Relaxed structures: TiMo2SnS8

In TiMo2SnS8, every S atom was replaced by Se or Te. Each began in the structure of TiMo2SnS8, and the atoms and the lattice relaxed within its symmetry.

TiMo2SnSe8 (C2/m), held on the lattice of TiMo2SnS8, relaxed in PBEsol:
{"group": "C2/m", "cell": {"a": 11.446, "b": 6.461, "c": 7.375, "beta": 120.7}, "sites": [["Mo", "4f", 0.25, 0.25, 0.5], ["Se", "4i", 0.2342, 0.5, 0.7462], ["Se", "4i", 0.2493, 0, 0.7619], ["Se", "8j", 0.0012, 0.277, 0.7375], ["Sn", "2a", 0, 0, 0], ["Ti", "2c", 0, 0, 0.5]]}
